Computed properties of Y4SiGeTe2 (Cmmm)

This crystal was built from Y4SiGeTe2 (P2/m) by rearranging the Ge and Te atoms into a pattern of space group Cmmm.

How was it computed?
The geometry is from r2SCAN (VASP, 500 eV cutoff) under symmetry constraints. Values from PBEsol (GPAW) and the machine-learned potential PET-OMat-S follow a separate relaxation.

Computing times, on virtual CPUs of a shared Intel Xeon server
Method | k-points | One run
r2SCAN (VASP) | 5×5×9 | not given
r2SCAN (GPAW) | 5×5×9 | 5.6 min on 8 CPUs
PBEsol (GPAW) | 5×5×9 | 5.9 min on 2 CPUs
MGGAC (VASP) | 5×5×9 | not given
SCAN (VASP) | 5×5×9 | not given
PET-OMat-S | n/a | under 1 s on 1 CPU
One run is the wall time to compute the 8-atom cell from scratch, at fixed geometry with those k-points, plus any analysis of its bands, orbitals and charges, which differs between methods.

The density of states is a broadened average over interpolated bands, and can be 20% or more from the value at the Fermi level itself.

Where are the atoms?
The crystal is orthorhombic (Cmmm). Its primitive cell in extended XYZ format, in Å:
8
Lattice="2.5183 0 -6.9233 -7.3661 0 -0.12 0 4.2654 0" pbc="T T T"
Si -3.683 2.133 -0.06
Te 0 0 0
Te -2.424 0 -3.522
Y -4.888 0 -1.811
Y 0.04 0 -5.232
Y -3.627 2.133 -5.289
Y -1.221 2.133 -1.754
Ge 1.259 2.133 -3.462

What does the calculation predict?
Formation energy (eV/atom): r2SCAN gives −1.267, PBEsol gives −1.128, PET-OMat-S gives −1.095
Volume per atom (Å³): r2SCAN gives 27.35, PBEsol gives 26.11, PET-OMat-S gives 27.31
Bulk modulus (GPa): PET-OMat-S gives 65
Density of states at E_F (states/eV per atom): r2SCAN gives 0.21, PBEsol gives 0.25

It has no band gap in r2SCAN.

What is known of its stability?
At 0 K, PET-OMat-S finds no imaginary vibration in a supercell of 16 atoms.